Crystal record: Pb4HfO6 (R-3c)

Pb4HfO6 was modelled from Sr4HfO6 (R-3c) by replacing Sr by Pb.

Quantum ESPRESSO relaxed the cell in PBE, with GBRV 1.5 ultrasoft PBE pseudopotentials, cutoffs of 45 Ry for the orbitals and 360 Ry for the density, and Gaussian smearing of 0.02 eV. That geometry also served for the hybrid PBE0@PBE (GPAW). A copy was also relaxed with the machine-learned potential SevenNet-0.

Computing times, on virtual CPUs of a shared server
Method | k-points | One run
PBE (Quantum ESPRESSO) | 3×3×3 | 3.2 min on 8 CPUs
SCAN (VASP) | 3×3×3 | not given
PBE0@PBE (GPAW) | 2×2×2 | not given
SevenNet-0 | n/a | under 1 s on 1 CPU
One run is the wall time to compute the 22-atom cell from scratch, at fixed geometry with those k-points, plus any analysis of its bands, orbitals and charges, which differs between methods.

A machine-learned potential finds that this structure, once disturbed, distorts and gains at least 43 meV per atom. Spin-orbit coupling is left out of the properties listed below, though the crystal holds Pb.

The crystal is trigonal (R-3c). Its primitive cell in POSCAR format:
Pb4HfO6
1.0
5.1316 2.9627 4.0971
-5.1316 2.9627 4.0971
0 -5.9255 4.0971
O Pb Hf
12 8 2
Direct
0.048 0.715 0.9368
0.285 0.0632 0.952
0.452 0.5632 0.785
0.215 0.548 0.4368
0.0632 0.952 0.285
0.4368 0.215 0.548
0.5632 0.785 0.452
0.785 0.452 0.5632
0.9368 0.048 0.715
0.548 0.4368 0.215
0.715 0.9368 0.048
0.952 0.285 0.0632
0.085 0.415 0.75
0.25 0.915 0.585
0.585 0.25 0.915
0.75 0.75 0.75
0.25 0.25 0.25
0.415 0.75 0.085
0.75 0.085 0.415
0.915 0.585 0.25
0.5 0.5 0.5
0 0 0

At 0 K, SevenNet-0 finds it unstable, with imaginary vibration at the zone centre (down to 92i cm⁻¹).

Property | Method and value
Band gap (eV) | PBE gives 1.59, PBE0@PBE gives 3.11
Formation energy (eV/atom) | PBE gives −1.575, SevenNet-0 gives −1.626
Volume per atom (Å³) | PBE gives 16.99, SevenNet-0 gives 16.73

In PBE the gap is indirect; the valence edge is mainly O p.